Monoclinic HfPt2Se5Te from first principles

The starting structure is that of PtSe2 (P-3m1), with 1/6 of the Se replaced by Te and 1/3 of the Pt replaced by Hf in one ordered arrangement.

How was it computed?
We optimised the atoms and lattice with plane-wave PBEsol in VASP, keeping the symmetry. For comparison we relaxed it with the machine-learned potential PET-OMat-S.

Computing times, on virtual CPUs of a shared server
Method | k-points | One run
PBEsol (VASP) | 7×5×7 | 4.5 min on 1 CPU
PET-OMat-S | n/a | under 1 s on 1 CPU
One run is the wall time to compute the 9-atom cell from scratch, at fixed geometry with those k-points, plus any analysis of its bands, orbitals and charges, which differs between methods.

Where are the atoms?
data_HfPt2Se5Te
_symmetry_space_group_name_H-M 'Cm'
_symmetry_Int_Tables_number 8
_cell_length_a 18.687
_cell_length_b 3.742
_cell_length_c 5.984
_cell_angle_alpha 90
_cell_angle_beta 90.98
_cell_angle_gamma 90
loop_
_atom_site_label
_atom_site_fract_x
_atom_site_fract_y
_atom_site_fract_z
Se1 0.8903 0 0.3071
Se2 0.4526 0 0.7411
Se3 0.2184 0 0.205
Se4 0.5513 0 0.2199
Se5 0.1023 0 0.7766
Te1 0.7782 0 0.7331
Hf1 0.3531 0 0.026
Pt1 0.9915 0 0.0067
Pt2 0.6622 0 0.9844

What is known of its stability?
At 0 K, PBEsol finds no imaginary vibration at the zone centre.

What does the calculation predict?
Property | Method and value
Formation energy (eV/atom) | PBEsol gives −0.616, PET-OMat-S gives −0.626
Volume per atom (Å³) | PBEsol gives 23.24, PET-OMat-S gives 26.94
Bulk modulus (GPa) | PBEsol gives 32, PET-OMat-S gives 16
Shear modulus (GPa) | PBEsol gives 19, PET-OMat-S gives 9
Debye temperature from elasticity (K) | PBEsol gives 170, PET-OMat-S gives 123
Highest TO phonon at Γ (cm⁻¹) | PBEsol gives 248, PET-OMat-S gives 235

It has no band gap in PBEsol.